Relaxed structures: La2Au3AgSi4

One point defect at a time was put into La2Au3AgSi4: Si vacancy (site 2 of 3); Ag-on-Au antisite (5-fold site); O interstitial. The perfect cell has 30 atoms. Its lattice was held, and the atoms relaxed.

La2Au3AgSi4 (P-4m2), relaxed in r2SCAN:
{"group": "P-4m2", "cell": {"a": 4.391, "c": 10.268}, "sites": [["Ag", "1a", 0, 0, 0], ["Au", "1b", 0.5, 0.5, 0], ["Au", "2g", 0, 0.5, 0.3775], ["La", "2g", 0, 0.5, 0.747], ["Si", "1c", 0.5, 0.5, 0.5], ["Si", "1d", 0, 0, 0.5], ["Si", "2g", 0, 0.5, 0.135]]}

La2Au3AgSi4 (P-4m2), relaxed in PBEsol:
{"group": "P-4m2", "cell": {"a": 4.354, "c": 10.155}, "sites": [["Ag", "1a", 0, 0, 0], ["Au", "1b", 0.5, 0.5, 0], ["Au", "2g", 0, 0.5, 0.3768], ["La", "2g", 0, 0.5, 0.7464], ["Si", "1c", 0.5, 0.5, 0.5], ["Si", "1d", 0, 0, 0.5], ["Si", "2g", 0, 0.5, 0.1342]]}

La2Au3AgSi4 (P-4m2), relaxed in r2SCAN+rVV10:
{"group": "P-4m2", "cell": {"a": 4.374, "c": 10.226}, "sites": [["Ag", "1a", 0, 0, 0], ["Au", "1b", 0.5, 0.5, 0], ["Au", "2g", 0, 0.5, 0.3774], ["La", "2g", 0, 0.5, 0.7471], ["Si", "1c", 0.5, 0.5, 0.5], ["Si", "1d", 0, 0, 0.5], ["Si", "2g", 0, 0.5, 0.1348]]}

A neutral Si vacancy (site 2 of 3) in La2Au3AgSi4 (P-4m2), 30-atom cell, relaxed in r2SCAN:
{"group": "C222", "cell": {"a": 6.21, "b": 18.629, "c": 10.268}, "sites": [["Ag", "2a", 0, 0, 0], ["Ag", "4g", 0, 0.3336, 0], ["Au", "2b", 0, 0.5, 0], ["Au", "4g", 0, 0.1666, 0], ["Au", "4k", 0.25, 0.25, 0.3833], ["Au", "8l", 0.2412, 0.4158, 0.6237], ["La", "4k", 0.25, 0.25, 0.7468], ["La", "8l", 0.2476, 0.0833, 0.2555], ["Si", "2c", 0, 0.5, 0.5], ["Si", "4h", 0, 0.1608, 0.5], ["Si", "4h", 0, 0.3325, 0.5], ["Si", "4k", 0.25, 0.25, 0.1377], ["Si", "8l", 0.2494, 0.0825, 0.8634]]}

A neutral Si vacancy (site 2 of 3) in La2Au3AgSi4 (P-4m2), 30-atom cell, relaxed in PBEsol:
{"group": "C222", "cell": {"a": 6.158, "b": 18.473, "c": 10.155}, "sites": [["Ag", "2a", 0, 0, 0], ["Ag", "4g", 0, 0.3335, 0], ["Au", "2b", 0, 0.5, 0], ["Au", "4g", 0, 0.1667, 0], ["Au", "4k", 0.25, 0.25, 0.3827], ["Au", "8l", 0.2447, 0.4169, 0.623], ["La", "4k", 0.25, 0.25, 0.7458], ["La", "8l", 0.2487, 0.0835, 0.2554], ["Si", "2c", 0, 0.5, 0.5], ["Si", "4h", 0, 0.1614, 0.5], ["Si", "4h", 0, 0.3334, 0.5], ["Si", "4k", 0.25, 0.25, 0.1372], ["Si", "8l", 0.249, 0.0826, 0.8639]]}

A neutral Si vacancy (site 2 of 3) in La2Au3AgSi4 (P-4m2), 30-atom cell, relaxed in r2SCAN+rVV10:
{"group": "C222", "cell": {"a": 6.186, "b": 18.559, "c": 10.226}, "sites": [["Ag", "2a", 0, 0, 0], ["Ag", "4g", 0, 0.3336, 0], ["Au", "2b", 0, 0.5, 0], ["Au", "4g", 0, 0.1666, 0], ["Au", "4k", 0.25, 0.25, 0.3832], ["Au", "8l", 0.2427, 0.4163, 0.6234], ["La", "4k", 0.25, 0.25, 0.7466], ["La", "8l", 0.2478, 0.0833, 0.2555], ["Si", "2c", 0, 0.5, 0.5], ["Si", "4h", 0, 0.1609, 0.5], ["Si", "4h", 0, 0.3329, 0.5], ["Si", "4k", 0.25, 0.25, 0.1376], ["Si", "8l", 0.2492, 0.0825, 0.8634]]}

A neutral Ag-on-Au antisite (5-fold site) in La2Au3AgSi4 (P-4m2), 30-atom cell, relaxed in r2SCAN:
30
Lattice="4.391 4.391 0 -4.391 8.7819 0 0 0 10.2683" pbc="T T T"
Ag 0 4.401 0.003
Au 2.188 6.587 0.005
Ag 0 8.782 -0.001
Au -2.188 10.977 0.005
Ag 0 13.163 0.003
Si -2.196 4.392 1.386
Si 2.195 4.391 1.381
Si -2.195 8.781 1.386
La 0 2.195 2.588
La 0.001 6.585 2.593
La -0.001 10.979 2.593
Au 2.195 4.391 3.863
Au -2.189 8.776 3.878
Au 2.189 8.788 3.878
Si 0.003 4.411 5.13
Si -2.195 6.586 5.128
Si 2.176 6.584 5.13
Si 0 8.782 5.129
Si -2.176 10.98 5.13
Si -0.003 13.153 5.13
Ag 0 2.195 6.416
Au -0.014 6.601 6.395
Au 0.014 10.963 6.395
La -2.188 4.385 7.669
La 2.195 4.391 7.66
La -2.203 8.788 7.669
Si 0 2.195 8.913
Si -0.004 6.592 8.883
Si 0.004 10.972 8.883
Au -2.195 6.586 10.267

A neutral Ag-on-Au antisite (5-fold site) in La2Au3AgSi4 (P-4m2), 30-atom cell, relaxed in PBEsol:
30
Lattice="4.3542 4.3542 0 -4.3542 8.7084 0 0 0 10.1553" pbc="T T T"
Ag -0.001 4.364 0.002
Au -2.177 6.531 -0.001
Au 2.169 6.532 0.004
Ag 0 8.708 0
Au -2.169 10.885 0.004
Ag 0.001 13.053 0.002
Si -2.177 4.355 1.364
Si 2.177 4.354 1.358
Si -2.177 8.707 1.364
La 0 2.177 2.564
La 0.001 6.53 2.574
La -0.001 10.887 2.574
Au 2.177 4.354 3.815
Au -2.174 8.706 3.828
Au 2.174 8.711 3.828
Si 0.003 4.362 5.077
Si -2.177 6.531 5.071
Si 2.17 6.528 5.076
Si 0 8.708 5.072
Si -2.17 10.889 5.076
Si -0.003 13.055 5.077
Au -0.01 6.541 6.328
Au 0.01 10.876 6.328
Ag 0 2.177 6.354
La -2.172 4.35 7.577
La 2.177 4.354 7.572
La -2.182 8.713 7.577
Si 0 2.177 8.819
Si -0.004 6.536 8.791
Si 0.004 10.881 8.791

A neutral Ag-on-Au antisite (5-fold site) in La2Au3AgSi4 (P-4m2), 30-atom cell, relaxed in r2SCAN+rVV10:
30
Lattice="4.3743 4.3743 0 -4.3743 8.7486 0 0 0 10.2255" pbc="T T T"
Ag 0 4.384 0.003
Au 2.18 6.562 0.005
Ag 0 8.749 -0.001
Au -2.18 10.935 0.005
Ag 0 13.113 0.003
Si -2.187 4.375 1.379
Si 2.187 4.374 1.373
Si -2.187 8.748 1.379
La 0 2.187 2.577
La 0.001 6.56 2.582
La -0.001 10.937 2.582
Au 2.187 4.374 3.845
Au -2.181 8.743 3.86
Au 2.181 8.754 3.86
Si 0.002 4.392 5.11
Si -2.187 6.561 5.106
Si 2.171 6.559 5.109
Si 0 8.749 5.107
Si -2.171 10.938 5.109
Si -0.002 13.105 5.11
Ag 0 2.187 6.393
Au -0.014 6.575 6.369
Au 0.014 10.922 6.369
La -2.18 4.368 7.637
La 2.187 4.374 7.629
La -2.194 8.755 7.637
Si -0.004 6.567 8.847
Si 0.004 10.93 8.847
Si 0 2.187 8.877
Au -2.187 6.561 10.224

A neutral O interstitial in La2Au3AgSi4 (P-4m2), 30-atom cell, relaxed in r2SCAN:
31
Lattice="4.391 4.391 0 -4.391 8.7819 0 0 0 10.2683" pbc="T T T"
Au -2.188 6.662 0.023
Au 2.199 6.67 0.007
Au -2.218 10.951 0.019
Ag -0.017 8.771 0.092
Ag 0.007 13.018 0.079
Ag 0.022 4.01 0.413
Si 2.239 4.436 1.437
Si -2.218 4.462 1.417
Si -2.201 8.786 1.457
La 0.022 6.571 2.632
La -0.015 10.962 2.65
La -0.006 2.114 2.741
Au 2.19 4.327 3.94
Au -2.172 4.366 3.89
Au -2.202 8.725 3.928
Si 0.013 8.914 5.107
Si 0.003 0.003 5.193
Si -0.008 4.448 5.188
Si -2.21 6.533 5.17
Si 2.202 6.557 5.164
Si -2.197 10.92 5.205
Au 0.004 6.756 6.299
Au -0.02 2.2 6.456
Au 0.004 11.002 6.456
La -2.121 4.408 7.745
La 2.121 4.38 7.741
La -2.203 8.771 7.696
O 0.01 4.986 8.621
Si -0.028 1.92 8.94
Si 0.006 6.651 8.861
Si 0.003 10.899 8.921

A neutral O interstitial in La2Au3AgSi4 (P-4m2), 30-atom cell, relaxed in PBEsol:
31
Lattice="4.3542 4.3542 0 -4.3542 8.7084 0 0 0 10.1553" pbc="T T T"
Au 2.156 2.16 0.03
Au -2.16 6.595 0.026
Au 2.172 6.599 0.019
Ag -0.02 8.697 0.087
Ag 0.014 12.91 0.079
Ag 0.014 4.005 0.393
Si -2.208 4.423 1.4
Si 2.226 4.399 1.415
Si -2.184 8.714 1.437
La 0.017 6.519 2.611
La -0.013 10.872 2.628
La -0.004 2.102 2.703
Au -2.155 4.332 3.847
Au 2.171 4.3 3.887
Au -2.185 8.661 3.883
Si 0.011 8.824 5.05
Si 0 0.002 5.136
Si -0.005 4.397 5.13
Si -2.191 6.488 5.114
Si 2.191 6.506 5.105
Si -2.183 10.843 5.147
Au 0.007 6.684 6.244
Au -0.016 2.183 6.399
Au 0.002 10.905 6.389
La 2.117 4.346 7.643
La -2.12 4.37 7.646
La -2.18 8.697 7.608
O 0.007 4.917 8.492
Si 0.005 6.593 8.777
Si 0.002 10.808 8.832
Si -0.022 1.913 8.859

A neutral O interstitial in La2Au3AgSi4 (P-4m2), 30-atom cell, relaxed in r2SCAN+rVV10:
31
Lattice="4.3743 4.3743 0 -4.3743 8.7486 0 0 0 10.2255" pbc="T T T"
Au -2.178 6.633 0.023
Au 2.189 6.641 0.009
Au -2.208 10.913 0.021
Ag -0.018 8.737 0.09
Ag 0.009 12.97 0.079
Ag 0.019 4 0.406
Si -2.211 4.444 1.41
Si 2.231 4.42 1.429
Si -2.193 8.754 1.451
La 0.021 6.546 2.621
La -0.014 10.921 2.638
La -0.004 2.109 2.725
Au -2.164 4.346 3.873
Au 2.182 4.311 3.92
Au -2.192 8.691 3.912
Si -2.202 6.506 5.149
Si 2.194 6.529 5.143
Si 0.014 8.879 5.088
Si 0.003 0.007 5.172
Si -0.007 4.431 5.166
Si -2.19 10.88 5.183
Au 0.004 6.727 6.278
Au -0.019 2.197 6.432
Au 0.003 10.963 6.43
La -2.122 4.39 7.71
La 2.121 4.363 7.707
La -2.193 8.737 7.665
O 0.009 4.961 8.578
Si 0.005 6.624 8.83
Si -0.026 1.916 8.906
Si 0.003 10.859 8.886
